Relaxed structures: SiC

The amount of Re in SiC was varied, by putting it in place of one Si atom (site 6 of 8) in cells of 48 and 16 atoms. In each cell the atoms and the lattice relaxed.

Re substituting for Si (site 6 of 8) in SiC (R3m), 4.17% Re, spin-polarized, relaxed in PBEsol:
48
Lattice="4.6318 -2.6742 0.0013 -4.6319 -2.6743 -0.0007 1.5396 -0.8889 -20.2532" pbc="T T T"
C -1.549 -2.661 -19.634
C 1.53 -2.677 -19.633
C 4.637 -2.677 -19.633
Si -1.549 -2.656 -17.743
Si 1.526 -2.678 -17.742
Si 4.64 -2.679 -17.742
C 3.083 -1.78 -17.202
C 1.539 -4.454 -17.08
C -0.006 -1.78 -17.08
Si 1.54 -4.456 -15.183
Si -0.003 -1.78 -15.184
Re 3.083 -1.78 -15.192
C 1.485 -2.705 -14.475
C 4.684 -2.704 -14.474
C -1.547 -2.608 -14.476
Si -1.546 -2.662 -12.581
Si 1.532 -2.678 -12.58
Si 4.639 -2.678 -12.58
C -0.01 -3.568 -11.961
C 3.085 -3.556 -11.961
C 1.548 -0.894 -11.961
Si -0.003 -3.566 -10.068
Si 3.086 -3.563 -10.068
Si 1.544 -0.891 -10.068
C 1.542 -4.456 -9.445
C -0.002 -1.782 -9.446
C 3.086 -1.782 -9.44
Si 1.543 -4.456 -7.554
Si -0.002 -1.783 -7.555
Si 3.087 -1.782 -7.552
C -1.546 -2.673 -6.93
C 1.542 -2.673 -6.929
C 4.631 -2.674 -6.929
Si -1.544 -2.674 -5.041
Si 1.544 -2.675 -5.04
Si 4.632 -2.674 -5.04
C 0 -3.566 -4.416
C 3.088 -3.565 -4.415
C 1.544 -0.891 -4.421
Si 0 -3.565 -2.521
Si 3.088 -3.566 -2.52
Si 1.544 -0.891 -2.527
C -1.547 -2.676 -1.893
C 1.544 -2.671 -1.893
C 4.634 -2.675 -1.892
Si -1.548 -2.677 -0.004
Si 1.544 -2.669 -0.003
Si 0.004 -0.002 -0.004

Re substituting for Si (site 6 of 8) in SiC (R3m), 12.5% Re, spin-polarized, relaxed in r2SCAN:
16
Lattice="-1.5349 2.6586 0 1.5349 2.6586 0 -1.5349 -0.8862 -20.6963" pbc="T T T"
C -1.535 2.659 -20.19
Si -1.535 2.659 -18.285
C -1.535 0.886 -17.67
Re -1.535 0.886 -15.566
C -1.535 2.659 -14.586
Si -1.535 2.659 -12.701
C 0 1.772 -12.083
Si 0 1.772 -10.189
C 0 3.545 -9.566
Si 0 3.545 -7.672
C -1.535 2.659 -7.048
Si -1.535 2.659 -5.156
C 0 1.772 -4.534
Si 0 1.772 -2.636
C -1.535 2.659 -2.008
Si -1.535 2.659 -0.114

Re substituting for Si (site 6 of 8) in SiC (R3m), 12.5% Re, spin-polarized, relaxed in PBEsol:
16
Lattice="-1.5309 2.6517 0 1.5309 2.6517 0 -1.5309 -0.8839 -20.7276" pbc="T T T"
C -1.531 2.652 -20.222
Si -1.531 2.652 -18.322
C -1.531 0.884 -17.687
Re -1.531 0.884 -15.607
C -1.531 2.652 -14.597
Si -1.531 2.652 -12.716
C 0 1.768 -12.094
Si 0 1.768 -10.202
C 0 3.536 -9.575
Si 0 3.536 -7.684
C -1.531 2.652 -7.056
Si -1.531 2.652 -5.166
C 0 1.768 -4.539
Si 0 1.768 -2.644
C -1.531 2.652 -2.012
Si -1.531 2.652 -0.121
